Relaxed structures: CdP2

In CdP2, every Cd atom was replaced by Zn or Hg. Each began in the structure of CdP2, and the atoms and the lattice relaxed within its symmetry.

CdP2 (I4122), relaxed in LDA (VASP):
{"group": "I4_122", "cell": {"a": 7.591, "c": 4.399}, "sites": [["Cd", "4a", 0, 0, 0], ["P", "8f", 0.0725, 0.25, 0.625]]}

ZnP2 (I4122), relaxed in LDA (VASP):
{"group": "I4_122", "cell": {"a": 7.155, "c": 4.119}, "sites": [["P", "8f", 0.0586, 0.25, 0.625], ["Zn", "4a", 0, 0, 0]]}
